Relaxed structures: ScCoP

One point defect at a time was put into ScCoP: P vacancy (next to 6 Co and 3 Sc); Co-on-Sc antisite; Co vacancy. The perfect cell has 27 atoms. Its lattice was held, and the atoms relaxed.

ScCoP (P31m), spin-polarized, relaxed in r2SCAN (VASP):
{"group": "P31m", "cell": {"a": 6.315, "c": 3.621}, "sites": [["Co", "3c", 0, 0.2437, 0.5003], ["P", "1a", 0, 0, 0.0001], ["P", "2b", "1/3", "2/3", 0.4998], ["Sc", "3c", 0, 0.589, 0.9998]]}

ScCoP (P31m), spin-polarized, relaxed in PBEsol (VASP):
{"group": "P31m", "cell": {"a": 6.114, "c": 3.677}, "sites": [["Co", "3c", 0, 0.7609, 0.5003], ["P", "1a", 0, 0, 0.0002], ["P", "2b", "1/3", "2/3", 0.4998], ["Sc", "3c", 0, 0.422, 0.9998]]}

A neutral P vacancy (next to 6 Co and 3 Sc) in ScCoP (P31m), 27-atom cell, spin-polarized, relaxed in r2SCAN (VASP):
{"group": "R3m", "cell": {"a": 10.937, "c": 10.862}, "sites": [["Co", "9b", 0.0815, 0.1629, 0.1854], ["Co", "9b", 0.0837, 0.1674, 0.5031], ["Co", "9b", 0.0842, 0.1684, 0.8105], ["P", "3a", 0, 0, 0.3396], ["P", "3a", 0, 0, 0.6632], ["P", "18c", 0.0012, 0.3379, 0.4998], ["Sc", "9b", 0.1949, 0.3897, 0.0041], ["Sc", "9b", 0.1966, 0.3932, 0.3314], ["Sc", "9b", 0.2178, 0.4356, 0.665]]}

A neutral P vacancy (next to 6 Co and 3 Sc) in ScCoP (P31m), 27-atom cell, spin-polarized, relaxed in PBEsol (VASP):
{"group": "R3m", "cell": {"a": 10.589, "c": 11.031}, "sites": [["Co", "9b", 0.0793, 0.1586, 0.1808], ["Co", "9b", 0.0817, 0.1634, 0.5054], ["Co", "9b", 0.0828, 0.1655, 0.8121], ["P", "3a", 0, 0, 0.3449], ["P", "3a", 0, 0, 0.662], ["P", "18c", 0.0012, 0.3388, 0.4998], ["Sc", "9b", 0.1933, 0.3865, 0.3316], ["Sc", "9b", 0.1934, 0.3869, 0.0049], ["Sc", "9b", 0.2196, 0.4392, 0.6632]]}

A neutral Co-on-Sc antisite in ScCoP (P31m), 27-atom cell, spin-polarized, relaxed in r2SCAN (VASP):
27
Lattice="3.1573 -5.4686 -3.6207 -6.3146 0 -3.6207 3.1573 5.4686 -3.6207" pbc="T T T"
Co -1.541 0 -9.016
Co 0.777 -1.33 -8.892
Co 0.777 1.33 -8.892
Sc -1.325 -2.34 -7.224
P -0.066 0 -7.21
Sc 2.575 0 -7.216
Sc -1.325 2.34 -7.224
P 3.169 -1.863 -5.451
Co 0.776 -1.364 -5.489
Co -1.578 0 -5.451
Co 0.776 1.364 -5.489
P 3.169 1.863 -5.451
P -0.002 -3.692 -5.431
P -3.187 -1.768 -5.437
P -3.187 1.768 -5.437
P -0.002 3.692 -5.431
Sc -1.318 -2.194 -3.652
Sc 2.593 0 -3.677
Sc -1.318 2.194 -3.652
Sc 1.906 -3.288 -3.625
P -6.121 0 -3.639
P 0.017 0 -3.648
Sc 1.906 3.288 -3.625
Co -3.793 0 -3.489
Co 0.778 -1.328 -1.899
Co -1.552 0 -1.854
Co 0.778 1.328 -1.899

A neutral Co-on-Sc antisite in ScCoP (P31m), 27-atom cell, spin-polarized, relaxed in PBEsol (VASP):
27
Lattice="3.0568 -5.2945 -3.6769 -6.1135 0 -3.6769 3.0568 5.2945 -3.6769" pbc="T T T"
Co 0.714 -1.28 -9.16
Co -1.46 0 -9.191
Co 0.714 1.28 -9.16
Sc -1.306 -2.301 -7.332
P -0.072 0 -7.318
Sc 2.515 0 -7.31
Sc -1.306 2.301 -7.332
P -0.02 -3.631 -5.533
P 3.062 -1.8 -5.528
P -3.087 -1.684 -5.499
Co 0.713 -1.298 -5.522
Co -1.498 0 -5.456
Co 0.713 1.298 -5.522
P -3.087 1.684 -5.499
P 3.062 1.8 -5.528
P -0.02 3.631 -5.533
Sc 1.789 -3.13 -3.688
Sc -1.287 -2.175 -3.693
P -5.881 0 -3.667
Co -3.586 0 -3.666
P 0.07 0 -3.693
Sc 2.612 0 -3.734
Sc -1.287 2.175 -3.693
Sc 1.789 3.13 -3.688
Co -1.466 0 -1.947
Co 0.749 -1.258 -1.834
Co 0.749 1.258 -1.834

A neutral Co vacancy in ScCoP (P31m), 27-atom cell, spin-polarized, relaxed in r2SCAN (VASP):
26
Lattice="3.1573 -5.4686 -3.6207 -6.3146 0 -3.6207 3.1573 5.4686 -3.6207" pbc="T T T"
Co -1.546 0 -9.063
Co 0.764 -1.356 -8.932
Co 0.764 1.356 -8.932
P -0.024 0 -7.254
Sc 2.637 0 -7.269
Sc -1.331 -2.25 -7.24
Sc -1.331 2.25 -7.24
Co 0.796 -1.316 -5.568
Co 0.796 1.316 -5.568
P -0.051 -3.569 -5.416
P 3.154 -1.856 -5.447
P -3.193 -1.797 -5.422
Co -1.548 0 -5.444
P -3.193 1.797 -5.422
P 3.154 1.856 -5.447
P -0.051 3.569 -5.416
Sc 2.591 0 -3.653
Sc 1.871 -3.229 -3.627
Sc -1.297 -2.168 -3.605
P -6.293 0 -3.622
Sc -3.717 0 -3.554
P 0.051 0 -3.631
Sc -1.297 2.168 -3.605
Sc 1.871 3.229 -3.627
Co 0.808 -1.335 -1.791
Co 0.808 1.335 -1.791

A neutral Co vacancy in ScCoP (P31m), 27-atom cell, spin-polarized, relaxed in PBEsol (VASP):
26
Lattice="3.0568 -5.2945 -3.6769 -6.1135 0 -3.6769 3.0568 5.2945 -3.6769" pbc="T T T"
Co 0.715 -1.283 -9.156
Co 0.715 1.283 -9.156
Sc -1.309 -2.219 -7.375
P -0.029 0 -7.362
Sc 2.583 0 -7.404
Sc -1.309 2.219 -7.375
Co 0.749 -1.254 -5.554
Co 4.658 0 -5.637
Co 0.749 1.254 -5.554
P -0.089 -3.425 -5.494
P 3.052 -1.776 -5.542
P -3.067 -1.75 -5.499
P -3.067 1.75 -5.499
P 3.052 1.776 -5.542
P -0.089 3.425 -5.494
Co -1.452 0 -5.423
Sc 1.775 -3.062 -3.693
P -6.061 0 -3.693
P 0.098 0 -3.68
Sc 2.642 0 -3.691
Sc 1.775 3.062 -3.693
Sc -1.3 -2.161 -3.626
Sc -3.519 0 -3.596
Sc -1.3 2.161 -3.626
Co 0.746 -1.268 -1.839
Co 0.746 1.268 -1.839
